Relaxed structures: CaPt3B

One point defect at a time was put into CaPt3B: Ca vacancy (14-fold site); Ca interstitial; Ar interstitial. The perfect cell has 30 atoms. Its lattice was held, and the atoms relaxed.

A neutral Ca vacancy (14-fold site) in CaPt3B (P-31m), 30-atom cell, relaxed in r2SCAN:
{"group": "R-3m", "cell": {"a": 9.632, "c": 17.251}, "sites": [["B", "18f", 0, 0.3327, 0], ["Ca", "3a", 0, 0, 0], ["Ca", "6c", 0, 0, 0.1768], ["Ca", "6c", 0, 0, 0.3694], ["Pt", "18h", 0.0009, 0.5004, 0.5824], ["Pt", "18h", 0.0056, 0.5028, 0.7538], ["Pt", "18h", 0.006, 0.503, 0.9157]]}

A neutral Ca vacancy (14-fold site) in CaPt3B (P-31m), 30-atom cell, relaxed in PBEsol:
{"group": "R-3m", "cell": {"a": 9.583, "c": 17.103}, "sites": [["B", "18f", 0, 0.3327, 0], ["Ca", "3a", 0, 0, 0], ["Ca", "6c", 0, 0, 0.1766], ["Ca", "6c", 0, 0, 0.3681], ["Pt", "18h", 0.0008, 0.5004, 0.5818], ["Pt", "18h", 0.0051, 0.5026, 0.7541], ["Pt", "18h", 0.0054, 0.5027, 0.9151]]}

A neutral Ca interstitial in CaPt3B (P-31m), 30-atom cell, relaxed in r2SCAN:
31
Lattice="2.7804 4.8159 -5.7503 2.7804 -4.8159 -5.7503 -5.5609 0 -5.7503" pbc="T T T"
Ca -0.558 0.024 -14.55
Ca 2.399 0.025 -14
Pt -1.436 -2.359 -13.065
Pt -1.436 2.414 -13.062
Pt 3.642 0.022 -11.743
B -0.054 -2.976 -11.577
B -0.053 3.067 -11.588
B -2.772 -1.646 -11.493
Ca 0.038 0.034 -11.536
B -2.772 1.7 -11.497
Pt -2.789 0.029 -10.108
Pt -1.407 -2.403 -10.017
Pt 1.357 -2.337 -10.027
Pt 1.354 2.421 -10.034
Pt -1.407 2.466 -10.027
Pt 2.35 0.048 -9.544
Ca -0.227 0.03 -8.614
Pt -2.846 0.024 -7.532
Pt -1.467 -2.39 -7.279
Pt 1.368 -2.349 -7.28
Pt -1.471 2.444 -7.284
Pt 1.368 2.399 -7.289
Pt 2.758 0.025 -7.042
B -0.081 -2.955 -5.838
Ca 0.236 0.025 -5.791
B -0.077 2.998 -5.847
Ca -4.916 0.037 -5.741
Pt -2.322 0.045 -4.916
Pt 1.343 -2.388 -4.338
Pt 1.344 2.442 -4.344
Ca -0.021 0.031 -2.874

A neutral Ca interstitial in CaPt3B (P-31m), 30-atom cell, relaxed in PBEsol:
31
Lattice="2.7663 4.7913 -5.7012 2.7663 -4.7913 -5.7012 -5.5326 0 -5.7012" pbc="T T T"
Ca -0.538 0.03 -14.42
Ca 2.353 0.03 -13.857
Pt -1.431 -2.343 -12.961
Pt -1.431 2.404 -12.961
Pt 3.657 0.03 -11.67
B -0.056 -2.988 -11.493
B -0.056 3.052 -11.494
B -2.763 -1.636 -11.4
Ca 0.028 0.031 -11.436
B -2.764 1.696 -11.4
Pt -2.782 0.03 -10.012
Pt -1.397 -2.386 -9.935
Pt 1.346 -2.333 -9.945
Pt -1.397 2.447 -9.936
Pt 1.346 2.396 -9.946
Pt 2.363 0.032 -9.488
Ca -0.209 0.03 -8.543
Pt -2.824 0.03 -7.447
Pt -1.457 -2.362 -7.227
Pt 1.359 -2.329 -7.23
Pt -1.457 2.422 -7.227
Pt 1.358 2.389 -7.231
Pt 2.742 0.03 -6.993
B -0.084 -2.947 -5.787
B -0.084 3.006 -5.788
Ca -4.881 0.031 -5.68
Ca 0.224 0.03 -5.74
Pt -2.319 0.032 -4.831
Pt 1.338 -2.381 -4.299
Pt 1.337 2.442 -4.299
Ca -0.031 0.03 -2.843

A neutral Ar interstitial in CaPt3B (P-31m), 30-atom cell, relaxed in r2SCAN:
31
Lattice="2.7804 4.8159 -5.7503 2.7804 -4.8159 -5.7503 -5.5609 0 -5.7503" pbc="T T T"
Ar 0.478 0.045 -14.278
Pt 3.308 0.044 -13.395
Pt -1.258 -2.467 -12.966
Pt -1.259 2.552 -12.967
Ca -0.345 0.042 -11.744
B -2.541 -1.716 -11.418
B -2.541 1.801 -11.418
Ca -2.585 -4.775 -11.338
Pt 2.155 0.04 -11.106
Pt 1.593 -2.406 -9.972
Pt -1.134 -2.322 -9.984
Pt -1.134 2.406 -9.983
Pt 1.593 2.487 -9.973
Pt -2.486 0.041 -9.766
Ca 3.537 0.039 -8.976
Ca 0.237 0.042 -8.69
Pt 1.585 -2.389 -7.231
Pt -1.159 -2.288 -7.198
Pt -2.606 0.042 -7.169
Pt -1.159 2.372 -7.197
Pt 1.584 2.474 -7.232
Pt 2.538 0.043 -6.649
B 0.228 -2.939 -5.718
B -2.595 -1.615 -5.749
Ca -0.046 0.042 -5.743
B -2.595 1.698 -5.749
B 0.227 3.02 -5.717
Pt -2.534 0.041 -4.431
Pt 1.58 -2.244 -4.26
Pt 1.582 2.327 -4.26
Ca 0.318 0.041 -2.856

A neutral Ar interstitial in CaPt3B (P-31m), 30-atom cell, relaxed in PBEsol:
31
Lattice="2.7663 4.7913 -5.7012 2.7663 -4.7913 -5.7012 -5.5326 0 -5.7012" pbc="T T T"
Ar 0.48 0.041 -14.163
Pt 3.27 0.044 -13.26
Pt -1.245 -2.449 -12.865
Pt -1.246 2.533 -12.866
Ca -0.356 0.042 -11.657
B -2.521 -1.7 -11.321
B -2.522 1.786 -11.321
Ca -2.566 -4.75 -11.242
Pt 2.103 0.04 -10.991
Pt 1.588 -2.4 -9.876
Pt -1.129 -2.317 -9.888
Pt -1.128 2.4 -9.888
Pt 1.588 2.481 -9.878
Pt -2.476 0.042 -9.7
Ca 3.539 0.042 -8.919
Ca 0.232 0.042 -8.616
Pt 1.58 -2.381 -7.166
Pt 1.579 2.467 -7.167
Pt -1.155 -2.296 -7.138
Pt -2.584 0.041 -7.114
Pt -1.155 2.379 -7.138
Pt 2.522 0.043 -6.624
B 0.233 -2.942 -5.666
B -2.579 -1.61 -5.701
Ca -0.044 0.041 -5.691
B -2.579 1.693 -5.7
B 0.231 3.02 -5.665
Pt -2.526 0.041 -4.384
Pt 1.576 -2.232 -4.219
Pt 1.576 2.315 -4.218
Ca 0.308 0.041 -2.827
